Relaxed structures: CoNi2Si6

In CoNi2Si6, a fraction x of the Ni atoms was replaced by Ir. Every composition used one cell of 9 atoms with 2 of these sites, and the atoms and the lattice relaxed.

CoNiIrSi6 (Imm2), relaxed in r2SCAN+rVV10 (our DFT code):
{"group": "Imm2", "cell": {"a": 3.817, "b": 5.518, "c": 11.475}, "sites": [["Co", "2a", 0, 0, 0.9976], ["Ir", "2a", 0, 0, 0.6672], ["Ni", "2a", 0, 0, 0.3355], ["Si", "4d", 0, 0.2284, 0.1642], ["Si", "4d", 0, 0.2574, 0.8403], ["Si", "4d", 0, 0.2644, 0.4955]]}

CoIr2Si6 (Immm), relaxed in r2SCAN (our DFT code):
{"group": "Immm", "cell": {"a": 3.856, "b": 5.755, "c": 11.555}, "sites": [["Co", "2a", 0, 0, 0], ["Ir", "4i", 0, 0, 0.3371], ["Si", "4h", 0, 0.2763, 0.5], ["Si", "8l", 0, 0.2362, 0.1601]]}

CoIr2Si6 (Immm), relaxed in PBEsol (our DFT code):
{"group": "Immm", "cell": {"a": 3.856, "b": 5.75, "c": 11.576}, "sites": [["Co", "2a", 0, 0, 0], ["Ir", "4i", 0, 0, 0.3369], ["Si", "4h", 0, 0.2754, 0.5], ["Si", "8l", 0, 0.2363, 0.1602]]}

CoIr2Si6 (Immm), relaxed in r2SCAN+rVV10 (our DFT code):
{"group": "Immm", "cell": {"a": 3.847, "b": 5.751, "c": 11.528}, "sites": [["Co", "2a", 0, 0, 0], ["Ir", "4i", 0, 0, 0.3372], ["Si", "4h", 0, 0.2765, 0.5], ["Si", "8l", 0, 0.2362, 0.1601]]}

CoIr2Si6 (Immm), relaxed in LDA (SIESTA):
{"group": "Immm", "cell": {"a": 3.846, "b": 5.719, "c": 11.578}, "sites": [["Co", "2a", 0, 0, 0], ["Ir", "4i", 0, 0, 0.337], ["Si", "4h", 0, 0.275, 0.5], ["Si", "8l", 0, 0.2355, 0.1598]]}
